Relaxed structures: In2B2PAs3

Films of In2B2PAs3 with (010) faces were cut to different thicknesses. Each has the bulk's composition, and bare surfaces. Indices refer to the conventional cell of the ordered crystal (Cm). The in-plane lattice was held at the bulk's, and all atoms relaxed.

In2B2PAs3 (Cm), relaxed in r2SCAN+D3(BJ)-ATM:
{"group": "Cm", "cell": {"a": 13.672, "b": 3.739, "c": 6.737, "beta": 115.14}, "sites": [["As", "2a", 0.2486, 0.5, 0.3769], ["As", "2a", 0.2525, 0, 0.9508], ["As", "2a", 0.479, 0.5, 0.2592], ["B", "2a", 0.1883, 0.5, 0.0398], ["B", "2a", 0.433, 0, 0.0814], ["In", "2a", 0.1784, 0, 0.5265], ["In", "2a", 0.4507, 0.5, 0.6199], ["P", "2a", 0.0196, 0.5, 0.8955]]}

The (010) surface of In2B2PAs3 (Cm), 3.7 Å film, relaxed in r2SCAN:
16
Lattice="12.4547 0.0811 0 -0.5373 6.7343 0 0 0 14.8654" pbc="T T F"
As 5.674 5.413 5.669
As 9.657 0.863 5.896
In 7.128 0.937 6.493
B 6.654 4.264 7.034
B 9.77 6.048 7.049
As 2.577 1.216 7.067
In 3.58 5.854 7.078
P 11.701 6.095 7.211
P 5.742 2.687 7.655
B 0.695 0.856 7.831
In 10.076 2.527 7.787
B 3.812 2.641 7.816
As 8.536 4.623 7.798
In 0.632 4.263 8.372
As 3.161 4.189 8.969
As 12.17 2.087 9.197

The (010) surface of In2B2PAs3 (Cm), 3.7 Å film, relaxed in PBEsol:
16
Lattice="12.3329 0.0029 0 -0.5742 6.7104 0 0 0 14.8654" pbc="T T F"
As 5.584 5.349 5.644
As 9.571 0.802 5.878
In 7.051 0.892 6.513
B 6.561 4.209 7.018
B 9.633 5.967 7.041
As 2.542 1.187 7.086
In 3.512 5.801 7.077
P 11.543 6.005 7.207
P 5.663 2.648 7.658
B 0.681 0.852 7.847
In 9.966 2.447 7.789
B 3.754 2.61 7.825
As 8.422 4.543 7.779
In 0.598 4.245 8.352
As 3.117 4.155 8.987
As 12.038 1.995 9.221

The (010) surface of In2B2PAs3 (Cm), 3.7 Å film, relaxed in r2SCAN+D3(BJ)-ATM:
16
Lattice="12.4122 0.0697 0 -0.5415 6.7149 0 0 0 14.8654" pbc="T T F"
As 5.649 5.384 5.663
As 9.627 0.859 5.889
In 7.102 0.928 6.488
B 6.627 4.245 7.037
B 9.732 6.024 7.042
As 2.567 1.215 7.064
In 3.559 5.832 7.073
P 11.659 6.063 7.198
P 5.723 2.67 7.667
B 0.692 0.853 7.828
In 10.036 2.51 7.792
B 3.796 2.631 7.824
As 8.502 4.607 7.801
In 0.625 4.25 8.377
As 3.151 4.181 8.977
As 12.126 2.061 9.203

The (010) surface of In2B2PAs3 (Cm), 5.6 Å film, relaxed in r2SCAN:
24
Lattice="12.4547 0.0811 0 -0.5373 6.7343 0 0 0 16.7308" pbc="T T F"
As 9.399 1.887 6.067
P 11.646 6.477 6.261
As 6.113 4.574 6.437
As 2.981 0.843 6.523
In 3.555 5.179 6.524
In 7.242 0.439 6.717
B 10.486 0.397 6.869
B 1.022 0.842 6.935
B 3.773 1.569 8.365
P 5.721 1.884 8.365
As 0.573 2.317 8.365
In 8.661 3.185 8.365
As 2.755 3.401 8.365
B 6.274 3.768 8.365
In 11.729 4.931 8.365
As 9.051 6.044 8.365
B 1.022 0.842 9.796
B 10.486 0.397 9.862
In 7.242 0.439 10.014
As 2.981 0.843 10.208
In 3.555 5.179 10.207
As 6.113 4.574 10.293
P 11.646 6.477 10.47
As 9.399 1.887 10.664

The (010) surface of In2B2PAs3 (Cm), 5.6 Å film, relaxed in PBEsol:
24
Lattice="12.3329 0.0029 0 -0.5742 6.7104 0 0 0 16.7308" pbc="T T F"
As 9.334 1.867 6.076
P 11.463 6.33 6.253
As 6.07 4.524 6.444
As 2.947 0.82 6.524
In 3.503 5.137 6.542
In 7.17 0.428 6.731
B 10.378 0.34 6.873
B 0.989 0.788 6.958
B 3.726 1.514 8.365
P 5.656 1.864 8.365
As 0.516 2.254 8.365
In 8.587 3.152 8.365
As 2.713 3.339 8.365
B 6.191 3.746 8.365
In 11.54 4.795 8.365
As 8.864 6.01 8.365
B 0.989 0.788 9.773
B 10.378 0.34 9.858
In 7.17 0.428 9.999
As 2.947 0.82 10.206
In 3.503 5.137 10.189
As 6.07 4.524 10.286
P 11.463 6.33 10.478
As 9.334 1.867 10.655

The (010) surface of In2B2PAs3 (Cm), 5.6 Å film, relaxed in r2SCAN+D3(BJ)-ATM:
24
Lattice="12.4122 0.0697 0 -0.5415 6.7149 0 0 0 16.7308" pbc="T T F"
As 9.377 1.889 6.072
P 11.595 6.43 6.261
As 6.095 4.557 6.437
As 2.97 0.837 6.525
In 3.539 5.158 6.523
In 7.217 0.441 6.715
B 10.448 0.386 6.87
B 1.013 0.831 6.936
B 3.758 1.562 8.365
P 5.702 1.876 8.365
As 0.56 2.302 8.365
In 8.64 3.18 8.365
As 2.738 3.39 8.365
B 6.257 3.756 8.365
In 11.676 4.889 8.365
As 9.002 6.024 8.365
B 1.013 0.831 9.795
B 10.448 0.386 9.861
In 7.217 0.441 10.016
As 2.97 0.837 10.206
In 3.539 5.158 10.208
As 6.095 4.557 10.294
P 11.595 6.43 10.469
As 9.377 1.889 10.659

The (010) surface of In2B2PAs3 (Cm), 7.5 Å film, relaxed in r2SCAN:
32
Lattice="12.4547 0.0811 0 -0.5373 6.7343 0 0 0 18.5962" pbc="T T F"
As 9.61 1.06 5.904
As 6.092 5.167 6.18
In 7.108 0.957 6.636
In 3.668 5.858 6.641
P 11.693 6.083 6.598
As 2.702 1.248 6.784
B 9.802 6.205 6.936
B 0.819 0.736 7.272
P 5.735 2.54 8.137
B 6.537 4.461 8.123
In 9.908 2.34 8.161
As 2.752 4.214 8.349
As 8.9 4.829 8.256
B 3.611 2.306 8.41
In 0.211 4.549 8.428
As -0.038 1.931 8.681
As 5.921 5.339 9.915
As 9.248 0.887 10.247
In 6.707 1.223 10.169
B 9.57 5.713 10.186
As 2.941 1.421 10.34
In 3.412 5.666 10.436
B 0.578 1.053 10.474
P 11.694 5.948 10.459
B 6.778 4.144 11.324
B 3.844 2.798 11.66
As 8.661 4.656 11.812
In 10.164 2.532 11.955
P 5.734 2.675 11.998
In 0.612 4.283 11.96
As 0.134 1.759 12.416
As 3.114 4.386 12.692

The (010) surface of In2B2PAs3 (Cm), 7.5 Å film, relaxed in PBEsol:
32
Lattice="12.3329 0.0029 0 -0.5742 6.7104 0 0 0 18.5962" pbc="T T F"
As 9.523 1.006 5.903
As 6.05 5.094 6.2
P 11.506 5.978 6.591
In 7.032 0.922 6.68
In 3.642 5.828 6.667
As 2.687 1.22 6.797
B 9.631 6.121 6.947
B 0.804 0.712 7.272
B 6.485 4.406 8.145
In 9.774 2.265 8.179
P 5.656 2.516 8.154
As 2.686 4.165 8.333
As 8.758 4.754 8.275
B 3.571 2.274 8.418
In 0.146 4.535 8.423
As -0.049 1.906 8.675
As 5.83 5.263 9.921
In 6.6 1.181 10.174
B 9.451 5.631 10.179
As 9.139 0.811 10.263
As 2.879 1.398 10.322
In 3.321 5.619 10.418
P 11.536 5.873 10.442
B 0.606 1.049 10.451
B 6.684 4.069 11.324
B 3.751 2.764 11.649
As 8.566 4.577 11.799
In 10.096 2.475 11.929
In 0.579 4.276 11.917
P 5.626 2.621 12.005
As 0.171 1.737 12.396
As 3.069 4.36 12.693

The (010) surface of In2B2PAs3 (Cm), 7.5 Å film, relaxed in r2SCAN+D3(BJ)-ATM:
32
Lattice="12.4122 0.0697 0 -0.5415 6.7149 0 0 0 18.5962" pbc="T T F"
As 9.576 1.053 5.905
As 6.073 5.14 6.184
In 7.081 0.949 6.644
In 3.653 5.838 6.644
P 11.645 6.051 6.594
As 2.696 1.245 6.787
B 9.758 6.178 6.936
B 0.815 0.733 7.271
P 5.714 2.527 8.146
B 6.516 4.44 8.128
In 9.869 2.327 8.161
As 8.862 4.806 8.258
B 3.6 2.297 8.414
As 2.739 4.2 8.353
In 0.203 4.535 8.423
As -0.041 1.924 8.68
As 5.895 5.316 9.916
As 9.216 0.878 10.243
In 6.68 1.212 10.173
B 9.536 5.689 10.183
As 2.927 1.414 10.338
In 3.392 5.649 10.435
B 0.581 1.048 10.468
P 11.649 5.919 10.45
B 6.75 4.125 11.325
B 3.823 2.786 11.66
As 8.632 4.638 11.81
In 10.13 2.515 11.952
P 5.71 2.658 12.002
In 0.604 4.272 11.952
As 0.137 1.747 12.412
As 3.1 4.376 12.691

The (010) surface of In2B2PAs3 (Cm), 9.3 Å film, relaxed in r2SCAN:
40
Lattice="12.4547 0.0811 0 -0.5373 6.7343 0 0 0 20.4615" pbc="T T F"
As 9.602 1.093 5.899
As 6.213 5.181 6.457
P 11.655 6.087 6.459
In 3.749 5.853 6.591
As 2.744 1.208 6.695
In 7.161 1 6.767
B 9.794 6.249 6.954
B 0.822 0.718 7.109
In 9.927 2.403 8.154
As 2.758 4.145 8.179
P 5.725 2.509 8.271
In 0.23 4.575 8.272
B 3.595 2.249 8.387
B 6.537 4.424 8.396
As 8.92 4.882 8.389
As -0.002 1.958 8.494
As 9.23 1.007 10.231
B 0.69 1.055 10.231
In 6.642 1.111 10.231
As 2.925 1.32 10.231
As 5.913 5.229 10.231
In 3.345 5.593 10.231
B 9.663 5.861 10.231
P 11.748 6.007 10.231
As -0.002 1.958 11.967
B 3.595 2.249 12.074
B 6.537 4.424 12.066
As 8.92 4.882 12.072
P 5.725 2.509 12.191
In 0.23 4.575 12.189
In 9.927 2.403 12.307
As 2.758 4.145 12.283
B 0.822 0.718 13.353
B 9.794 6.249 13.508
In 7.161 1 13.695
As 2.744 1.208 13.766
In 3.749 5.853 13.87
As 6.213 5.181 14.005
P 11.655 6.087 14.003
As 9.602 1.093 14.562

The (010) surface of In2B2PAs3 (Cm), 9.3 Å film, relaxed in PBEsol:
40
Lattice="12.3329 0.0029 0 -0.5742 6.7104 0 0 0 20.4615" pbc="T T F"
As 9.517 1.019 5.895
As 6.171 5.108 6.476
P 11.466 5.985 6.472
In 3.724 5.836 6.622
As 2.727 1.192 6.724
In 7.085 0.967 6.8
B 9.62 6.153 6.977
B 0.81 0.697 7.127
In 9.807 2.319 8.159
As 2.7 4.111 8.169
P 5.653 2.485 8.287
In 0.178 4.574 8.282
B 3.561 2.232 8.402
B 6.491 4.364 8.415
As 8.771 4.792 8.406
As -0.003 1.946 8.502
As 9.117 0.917 10.231
In 6.527 1.041 10.231
B 0.687 1.05 10.231
As 2.887 1.316 10.231
As 5.811 5.131 10.231
In 3.25 5.563 10.231
B 9.514 5.76 10.231
P 11.575 5.922 10.231
As -0.003 1.946 11.96
B 6.491 4.364 12.047
B 3.561 2.232 12.059
As 8.771 4.792 12.055
P 5.653 2.485 12.175
In 0.178 4.574 12.179
In 9.807 2.319 12.302
As 2.7 4.111 12.292
B 0.81 0.697 13.335
B 9.62 6.153 13.485
In 7.085 0.967 13.661
As 2.727 1.192 13.737
In 3.724 5.836 13.84
As 6.171 5.108 13.986
P 11.466 5.985 13.989
As 9.517 1.019 14.567

The (010) surface of In2B2PAs3 (Cm), 9.3 Å film, relaxed in r2SCAN+D3(BJ)-ATM:
40
Lattice="12.4122 0.0697 0 -0.5415 6.7149 0 0 0 20.4615" pbc="T T F"
As 9.57 1.088 5.906
As 6.193 5.154 6.461
P 11.608 6.053 6.462
In 3.733 5.833 6.594
As 2.737 1.205 6.702
In 7.133 0.992 6.774
B 9.751 6.221 6.959
B 0.818 0.715 7.113
In 9.889 2.39 8.162
As 2.745 4.132 8.184
P 5.702 2.496 8.278
In 0.223 4.562 8.277
B 3.584 2.241 8.393
B 6.514 4.403 8.402
As 8.883 4.859 8.396
As -0.004 1.951 8.499
As 9.194 0.995 10.231
B 0.691 1.051 10.231
In 6.614 1.097 10.231
As 2.913 1.315 10.231
As 5.886 5.204 10.231
In 3.324 5.579 10.231
B 9.624 5.834 10.231
P 11.702 5.978 10.231
As -0.004 1.951 11.962
B 3.584 2.241 12.069
B 6.514 4.403 12.06
As 8.883 4.859 12.066
P 5.702 2.496 12.184
In 0.223 4.562 12.184
In 9.889 2.39 12.3
As 2.745 4.132 12.277
B 0.818 0.715 13.349
B 9.751 6.221 13.502
In 7.133 0.992 13.687
As 2.737 1.205 13.76
In 3.733 5.833 13.867
As 6.193 5.154 14.001
P 11.608 6.053 13.999
As 9.57 1.088 14.555
